Relaxed structures: C14H8N2Se3

Hydrostatic pressure was applied to C14H8N2Se3. The atoms and the lattice relaxed at each pressure.

C14H8N2Se3 (Pca21), relaxed in HSE06+D3 (VASP):
{"group": "Pca2_1", "cell": {"a": 16.197, "b": 12.693, "c": 6.582}, "sites": [["C", "4a", 0.1021, 0.7099, 0.3071], ["C", "4a", 0.1026, 0.6031, 0.2288], ["C", "4a", 0.1207, 0.233, 0.0869], ["C", "4a", 0.1301, 0.0393, 0.6589], ["C", "4a", 0.1415, 0.7354, 0.4957], ["C", "4a", 0.1418, 0.5197, 0.3384], ["C", "4a", 0.1424, 0.8416, 0.5762], ["C", "4a", 0.143, 0.4123, 0.2639], ["C", "4a", 0.1724, 0.23, 0.2499], ["C", "4a", 0.1726, 0.9822, 0.7995], ["C", "4a", 0.1769, 0.5478, 0.5212], ["C", "4a", 0.1773, 0.6516, 0.596], ["C", "4a", 0.1792, 0.8739, 0.7536], ["C", "4a", 0.1845, 0.3283, 0.3471], ["H", "4a", 0.1009, 0.1677, 0.994], ["H", "4a", 0.118, 0.1229, 0.6608], ["H", "4a", 0.1993, 0.0158, 0.9358], ["H", "4a", 0.2019, 0.1584, 0.3017], ["H", "4a", 0.2053, 0.488, 0.615], ["H", "4a", 0.2068, 0.6642, 0.7415], ["H", "4a", 0.2117, 0.8203, 0.8531], ["H", "4a", 0.2235, 0.3361, 0.4798], ["N", "4a", 0.0621, 0.7794, 0.1946], ["N", "4a", 0.0632, 0.5892, 0.0548], ["Se", "4a", 0.0224, 0.7123, 0.9806], ["Se", "4a", 0.0827, 0.3678, 0.0356], ["Se", "4a", 0.0924, 0.957, 0.4465]]}

C14H8N2Se3 (Pca21), relaxed in rVV10 (our DFT code):
{"group": "Pca2_1", "cell": {"a": 15.738, "b": 12.639, "c": 6.542}, "sites": [["C", "4a", 0.102, 0.7113, 0.3047], ["C", "4a", 0.1025, 0.6032, 0.2253], ["C", "4a", 0.1198, 0.2284, 0.0811], ["C", "4a", 0.128, 0.045, 0.6614], ["C", "4a", 0.1417, 0.7368, 0.497], ["C", "4a", 0.1419, 0.8436, 0.5782], ["C", "4a", 0.1422, 0.5188, 0.3381], ["C", "4a", 0.1436, 0.4108, 0.2626], ["C", "4a", 0.1719, 0.987, 0.804], ["C", "4a", 0.1725, 0.2256, 0.2482], ["C", "4a", 0.1779, 0.547, 0.5257], ["C", "4a", 0.1784, 0.6516, 0.601], ["C", "4a", 0.1794, 0.8776, 0.7582], ["C", "4a", 0.1853, 0.3246, 0.3471], ["H", "4a", 0.0991, 0.1623, 0.9877], ["H", "4a", 0.1149, 0.1293, 0.6635], ["H", "4a", 0.1993, 0.0209, 0.9425], ["H", "4a", 0.202, 0.1529, 0.3025], ["H", "4a", 0.2064, 0.486, 0.6212], ["H", "4a", 0.208, 0.6648, 0.7494], ["H", "4a", 0.2134, 0.824, 0.8595], ["H", "4a", 0.2246, 0.3317, 0.4834], ["N", "4a", 0.0612, 0.783, 0.1908], ["N", "4a", 0.0625, 0.5878, 0.0474], ["Se", "4a", 0.0197, 0.7147, 0.9685], ["Se", "4a", 0.0812, 0.3668, 0.0251], ["Se", "4a", 0.0887, 0.9609, 0.4428]]}

C14H8N2Se3 (Pca21), at 2 GPa, relaxed in HSE06+D3 (VASP):
{"group": "Pca2_1", "cell": {"a": 15.18, "b": 12.427, "c": 6.308}, "sites": [["C", "4a", 0.1022, 0.7132, 0.3005], ["C", "4a", 0.1025, 0.6043, 0.2207], ["C", "4a", 0.1199, 0.229, 0.0722], ["C", "4a", 0.1291, 0.0495, 0.6574], ["C", "4a", 0.1413, 0.8476, 0.58], ["C", "4a", 0.1418, 0.7392, 0.4987], ["C", "4a", 0.1422, 0.5193, 0.3387], ["C", "4a", 0.1437, 0.4104, 0.2599], ["C", "4a", 0.1712, 0.992, 0.8107], ["C", "4a", 0.1734, 0.2243, 0.245], ["C", "4a", 0.1771, 0.5476, 0.5324], ["C", "4a", 0.1777, 0.8812, 0.7675], ["C", "4a", 0.178, 0.6538, 0.6081], ["C", "4a", 0.186, 0.3238, 0.349], ["H", "4a", 0.0978, 0.163, 0.9751], ["H", "4a", 0.1177, 0.1351, 0.6544], ["H", "4a", 0.1979, 0.0265, 0.9545], ["H", "4a", 0.2032, 0.1504, 0.2997], ["H", "4a", 0.2048, 0.486, 0.6333], ["H", "4a", 0.2077, 0.6673, 0.7614], ["H", "4a", 0.2101, 0.8268, 0.8758], ["H", "4a", 0.2248, 0.3306, 0.4919], ["N", "4a", 0.0603, 0.7842, 0.1808], ["N", "4a", 0.0613, 0.5895, 0.0381], ["Se", "4a", 0.0187, 0.7151, 0.9584], ["Se", "4a", 0.0821, 0.3674, 0.0168], ["Se", "4a", 0.0907, 0.9643, 0.4361]]}

C14H8N2Se3 (Pca21), at 2 GPa, relaxed in rVV10 (our DFT code):
{"group": "Pca2_1", "cell": {"a": 14.99, "b": 12.433, "c": 6.33}, "sites": [["C", "4a", 0.1029, 0.714, 0.3001], ["C", "4a", 0.1029, 0.6045, 0.2195], ["C", "4a", 0.1191, 0.2264, 0.0681], ["C", "4a", 0.1284, 0.053, 0.6593], ["C", "4a", 0.1414, 0.8482, 0.5815], ["C", "4a", 0.1424, 0.5188, 0.3387], ["C", "4a", 0.1425, 0.7397, 0.5003], ["C", "4a", 0.1442, 0.41, 0.2588], ["C", "4a", 0.1713, 0.9946, 0.8127], ["C", "4a", 0.1734, 0.2219, 0.2422], ["C", "4a", 0.1773, 0.5466, 0.5353], ["C", "4a", 0.1782, 0.8831, 0.7697], ["C", "4a", 0.1786, 0.653, 0.6119], ["C", "4a", 0.1866, 0.3219, 0.3471], ["H", "4a", 0.0959, 0.1598, 0.9727], ["H", "4a", 0.1165, 0.139, 0.6566], ["H", "4a", 0.1984, 0.0293, 0.957], ["H", "4a", 0.2032, 0.1475, 0.2986], ["H", "4a", 0.2043, 0.4839, 0.6365], ["H", "4a", 0.2078, 0.6665, 0.767], ["H", "4a", 0.2113, 0.8286, 0.8787], ["H", "4a", 0.2253, 0.3282, 0.4916], ["N", "4a", 0.0611, 0.7873, 0.1813], ["N", "4a", 0.0612, 0.5888, 0.0354], ["Se", "4a", 0.0173, 0.7179, 0.953], ["Se", "4a", 0.081, 0.3677, 0.0093], ["Se", "4a", 0.0884, 0.9668, 0.4338]]}

C14H8N2Se3 (Pca21), at 2 GPa, relaxed in r2SCAN+D3(BJ) (our DFT code):
{"group": "Pca2_1", "cell": {"a": 14.944, "b": 12.357, "c": 6.311}, "sites": [["C", "4a", 0.1024, 0.7149, 0.3006], ["C", "4a", 0.1028, 0.6055, 0.2195], ["C", "4a", 0.1194, 0.2275, 0.0695], ["C", "4a", 0.1295, 0.053, 0.6594], ["C", "4a", 0.1412, 0.8491, 0.5817], ["C", "4a", 0.142, 0.7405, 0.4997], ["C", "4a", 0.1422, 0.5196, 0.3375], ["C", "4a", 0.1438, 0.4105, 0.2582], ["C", "4a", 0.1719, 0.9945, 0.8129], ["C", "4a", 0.1738, 0.2229, 0.2427], ["C", "4a", 0.1775, 0.5475, 0.533], ["C", "4a", 0.1783, 0.883, 0.7697], ["C", "4a", 0.1784, 0.6538, 0.6099], ["C", "4a", 0.1866, 0.3229, 0.3471], ["H", "4a", 0.0964, 0.1611, 0.9737], ["H", "4a", 0.1181, 0.1391, 0.6563], ["H", "4a", 0.199, 0.0292, 0.9567], ["H", "4a", 0.2036, 0.1485, 0.2981], ["H", "4a", 0.205, 0.485, 0.6334], ["H", "4a", 0.2079, 0.6671, 0.7641], ["H", "4a", 0.2109, 0.8281, 0.8778], ["H", "4a", 0.2255, 0.3297, 0.4906], ["N", "4a", 0.0604, 0.7874, 0.1817], ["N", "4a", 0.0611, 0.5907, 0.036], ["Se", "4a", 0.0178, 0.7183, 0.9571], ["Se", "4a", 0.0812, 0.3674, 0.0131], ["Se", "4a", 0.0899, 0.9674, 0.4371]]}

C14H8N2Se3 (Pca21), at 4 GPa, relaxed in HSE06+D3 (VASP):
{"group": "Pca2_1", "cell": {"a": 14.618, "b": 12.274, "c": 6.188}, "sites": [["C", "4a", 0.103, 0.7147, 0.298], ["C", "4a", 0.103, 0.6049, 0.2177], ["C", "4a", 0.1184, 0.2274, 0.0634], ["C", "4a", 0.1288, 0.0548, 0.6565], ["C", "4a", 0.1409, 0.8505, 0.5823], ["C", "4a", 0.1423, 0.5188, 0.34], ["C", "4a", 0.1426, 0.7407, 0.5012], ["C", "4a", 0.144, 0.4093, 0.2578], ["C", "4a", 0.1708, 0.9973, 0.8158], ["C", "4a", 0.1735, 0.221, 0.2398], ["C", "4a", 0.1769, 0.5468, 0.5391], ["C", "4a", 0.1773, 0.8848, 0.7742], ["C", "4a", 0.1785, 0.6542, 0.6155], ["C", "4a", 0.1868, 0.321, 0.3484], ["H", "4a", 0.0944, 0.1612, 0.9649], ["H", "4a", 0.1179, 0.1415, 0.6511], ["H", "4a", 0.1976, 0.0325, 0.9628], ["H", "4a", 0.2034, 0.4838, 0.6433], ["H", "4a", 0.2035, 0.1457, 0.2951], ["H", "4a", 0.2079, 0.6679, 0.7733], ["H", "4a", 0.2098, 0.8298, 0.8861], ["H", "4a", 0.2256, 0.3272, 0.4963], ["N", "4a", 0.0606, 0.5898, 0.0315], ["N", "4a", 0.0608, 0.7869, 0.1748], ["Se", "4a", 0.0173, 0.7169, 0.9492], ["Se", "4a", 0.0812, 0.3681, 0.0076], ["Se", "4a", 0.0899, 0.9681, 0.4311]]}

C14H8N2Se3 (Pca21), at 4 GPa, relaxed in rVV10 (our DFT code):
{"group": "Pca2_1", "cell": {"a": 14.552, "b": 12.314, "c": 6.202}, "sites": [["C", "4a", 0.1031, 0.6054, 0.2173], ["C", "4a", 0.1037, 0.7157, 0.2983], ["C", "4a", 0.1182, 0.2263, 0.0593], ["C", "4a", 0.1292, 0.0576, 0.6563], ["C", "4a", 0.1411, 0.8508, 0.5839], ["C", "4a", 0.1425, 0.5189, 0.3404], ["C", "4a", 0.1431, 0.7413, 0.5032], ["C", "4a", 0.1444, 0.4098, 0.2573], ["C", "4a", 0.171, 0.9993, 0.8172], ["C", "4a", 0.1737, 0.2202, 0.2372], ["C", "4a", 0.1771, 0.5465, 0.5423], ["C", "4a", 0.1774, 0.8866, 0.7767], ["C", "4a", 0.179, 0.6539, 0.6193], ["C", "4a", 0.1873, 0.3202, 0.3466], ["H", "4a", 0.0929, 0.1599, 0.9622], ["H", "4a", 0.1187, 0.1446, 0.6499], ["H", "4a", 0.1981, 0.0348, 0.9648], ["H", "4a", 0.2033, 0.4828, 0.6468], ["H", "4a", 0.2035, 0.1446, 0.2937], ["H", "4a", 0.208, 0.6678, 0.7784], ["H", "4a", 0.2097, 0.8318, 0.8909], ["H", "4a", 0.2254, 0.3257, 0.4966], ["N", "4a", 0.0601, 0.5892, 0.0297], ["N", "4a", 0.0612, 0.7898, 0.1763], ["Se", "4a", 0.0157, 0.7195, 0.9448], ["Se", "4a", 0.0807, 0.3694, 0.0001], ["Se", "4a", 0.0886, 0.9697, 0.4275]]}

C14H8N2Se3 (Pca21), at 4 GPa, relaxed in r2SCAN+D3(BJ) (our DFT code):
{"group": "Pca2_1", "cell": {"a": 14.464, "b": 12.229, "c": 6.185}, "sites": [["C", "4a", 0.1033, 0.606, 0.2162], ["C", "4a", 0.1034, 0.7162, 0.298], ["C", "4a", 0.1181, 0.2263, 0.0615], ["C", "4a", 0.1297, 0.0572, 0.6574], ["C", "4a", 0.1408, 0.8514, 0.5837], ["C", "4a", 0.1424, 0.5193, 0.3385], ["C", "4a", 0.1427, 0.7417, 0.5021], ["C", "4a", 0.1441, 0.4097, 0.2561], ["C", "4a", 0.1715, 0.9986, 0.8178], ["C", "4a", 0.1741, 0.2205, 0.2383], ["C", "4a", 0.1772, 0.5468, 0.5396], ["C", "4a", 0.1777, 0.886, 0.7764], ["C", "4a", 0.1788, 0.6542, 0.617], ["C", "4a", 0.1875, 0.3208, 0.3467], ["H", "4a", 0.0929, 0.1598, 0.9646], ["H", "4a", 0.1192, 0.1442, 0.6513], ["H", "4a", 0.1986, 0.034, 0.9649], ["H", "4a", 0.2035, 0.4831, 0.6434], ["H", "4a", 0.204, 0.1449, 0.2944], ["H", "4a", 0.2078, 0.6677, 0.7756], ["H", "4a", 0.2099, 0.8306, 0.889], ["H", "4a", 0.226, 0.3269, 0.4955], ["N", "4a", 0.0603, 0.5908, 0.0291], ["N", "4a", 0.0605, 0.7897, 0.1761], ["Se", "4a", 0.0164, 0.7198, 0.9481], ["Se", "4a", 0.0805, 0.3681, 0.0041], ["Se", "4a", 0.0894, 0.9701, 0.4315]]}

C14H8N2Se3 (Pca21), at 8 GPa, relaxed in HSE06+D3 (VASP):
{"group": "Pca2_1", "cell": {"a": 13.934, "b": 12.08, "c": 6.028}, "sites": [["C", "4a", 0.1038, 0.6044, 0.2141], ["C", "4a", 0.1047, 0.7155, 0.2949], ["C", "4a", 0.1162, 0.2248, 0.0524], ["C", "4a", 0.129, 0.0597, 0.6535], ["C", "4a", 0.1405, 0.8527, 0.5849], ["C", "4a", 0.1427, 0.5173, 0.3418], ["C", "4a", 0.144, 0.7414, 0.5044], ["C", "4a", 0.1447, 0.4073, 0.2545], ["C", "4a", 0.1703, 0.0022, 0.8217], ["C", "4a", 0.1738, 0.2162, 0.2331], ["C", "4a", 0.1764, 0.5445, 0.5487], ["C", "4a", 0.1765, 0.888, 0.7829], ["C", "4a", 0.1792, 0.6536, 0.6257], ["C", "4a", 0.1882, 0.3168, 0.3472], ["H", "4a", 0.0888, 0.1585, 0.9528], ["H", "4a", 0.1194, 0.1478, 0.6437], ["H", "4a", 0.1971, 0.0385, 0.9729], ["H", "4a", 0.2009, 0.4798, 0.6578], ["H", "4a", 0.2037, 0.1392, 0.2896], ["H", "4a", 0.2083, 0.6676, 0.789], ["H", "4a", 0.2087, 0.8325, 0.9008], ["H", "4a", 0.2262, 0.3219, 0.5023], ["N", "4a", 0.0592, 0.5889, 0.0236], ["N", "4a", 0.0614, 0.7892, 0.1677], ["Se", "4a", 0.0154, 0.7182, 0.938], ["Se", "4a", 0.0801, 0.3683, 0.9955], ["Se", "4a", 0.0891, 0.9709, 0.4235]]}

C14H8N2Se3 (Pca21), at 8 GPa, relaxed in rVV10 (our DFT code):
{"group": "Pca2_1", "cell": {"a": 13.963, "b": 12.141, "c": 6.049}, "sites": [["C", "4a", 0.1042, 0.6053, 0.2139], ["C", "4a", 0.1055, 0.7166, 0.2954], ["C", "4a", 0.1161, 0.2248, 0.049], ["C", "4a", 0.1298, 0.0622, 0.653], ["C", "4a", 0.1405, 0.8532, 0.5863], ["C", "4a", 0.1429, 0.5178, 0.3422], ["C", "4a", 0.1444, 0.7422, 0.5062], ["C", "4a", 0.145, 0.4083, 0.2544], ["C", "4a", 0.1707, 0.0039, 0.8223], ["C", "4a", 0.1738, 0.2165, 0.2307], ["C", "4a", 0.1764, 0.8897, 0.7848], ["C", "4a", 0.1766, 0.5449, 0.5511], ["C", "4a", 0.1796, 0.6538, 0.6288], ["C", "4a", 0.1882, 0.3169, 0.346], ["H", "4a", 0.0872, 0.1587, 0.9509], ["H", "4a", 0.1212, 0.1504, 0.6424], ["H", "4a", 0.1979, 0.0402, 0.9738], ["H", "4a", 0.201, 0.4797, 0.6597], ["H", "4a", 0.2033, 0.1392, 0.2879], ["H", "4a", 0.208, 0.668, 0.7931], ["H", "4a", 0.2082, 0.8345, 0.9045], ["H", "4a", 0.2248, 0.3211, 0.5033], ["N", "4a", 0.0589, 0.5888, 0.0227], ["N", "4a", 0.0623, 0.7921, 0.1699], ["Se", "4a", 0.0139, 0.721, 0.9355], ["Se", "4a", 0.0802, 0.3706, 0.9889], ["Se", "4a", 0.088, 0.9724, 0.4202]]}
